Crystal record: K3GaH6 (Fm-3m)

K3GaH6 was modelled from K3AlH6 (Fm-3m) by replacing Al by Ga.

Structure relaxed by HSE06 in the program VASP. Also run on that structure: TASK (GPAW). Relaxed separately: r2SCAN (VASP) and the machine-learned potential MACE-MPA-0.

Computing times, on virtual CPUs of a shared Intel Xeon server
Method | k-points | One run
HSE06 (VASP) | 3×3×3 | not given
r2SCAN (VASP) | 5×5×5 | not given
TASK (GPAW) | 5×5×5 | 83 s on 2 CPUs
MS2 (GPAW) | 5×5×5 | 85 s on 2 CPUs
N12-SX (VASP) | 3×3×3 | not given
MACE-MPA-0 | n/a | 1.1 s on 1 CPU
One run is the wall time to compute the 10-atom cell from scratch, at fixed geometry with those k-points, plus any analysis of its bands, orbitals and charges, which differs between methods. Semilocal runs correct the energies, forces and stresses of HSE06 (VASP) and N12-SX (VASP) for a coarse k-mesh, and a single run's time leaves them out.

A machine-learned potential finds that this structure, once disturbed, distorts and gains at least 13 meV per atom. TASK is a meta-GGA for band gaps, whose exchange depends strongly on the kinetic energy density, with LDA correlation. The HSE06 k-mesh is coarse, which can put its gap about 0.05 eV off.

The crystal is cubic (Fm-3m). Its primitive cell in POSCAR format:
K3GaH6
1.0
0 4.2734 4.2734
4.2734 0 4.2734
4.2734 4.2734 0
H Ga K
6 1 3
Direct
0.7083 0.2917 0.2917
0.2917 0.7083 0.7083
0.2917 0.7083 0.2917
0.7083 0.2917 0.7083
0.2917 0.2917 0.7083
0.7083 0.7083 0.2917
0.5 0.5 0.5
0 0 0
0.25 0.25 0.25
0.75 0.75 0.75

Ga has 6 H at 1.78 Å.

At 0 K, PBEsol in the program VASP finds it unstable, with imaginary vibration at the zone centre (down to 277i cm⁻¹).

Property | HSE06 | r2SCAN | MACE-MPA-0 | TASK
Band gap (eV) | 2.66 | 2.14 | n/a | 3.76
Formation energy (eV/atom) | −0.109 | −0.169 | −0.153 | n/a
Volume per atom (Å³) | 15.61 | 15.29 | 16.41 | n/a
Bulk modulus (GPa) | 23 | 25 | n/a | n/a
Harmonic-mean electron mass (m_e) | 0.367 | 0.377 | n/a | 0.421
Shear modulus (GPa) | 6 | 10 | n/a | n/a
Debye temperature from elasticity (K) | 237 | 287 | n/a | n/a
Highest TO phonon at Γ (cm⁻¹) | n/a | n/a | 1492 | n/a

In HSE06 the gap is indirect; the conduction edge is mainly Ga s and K s.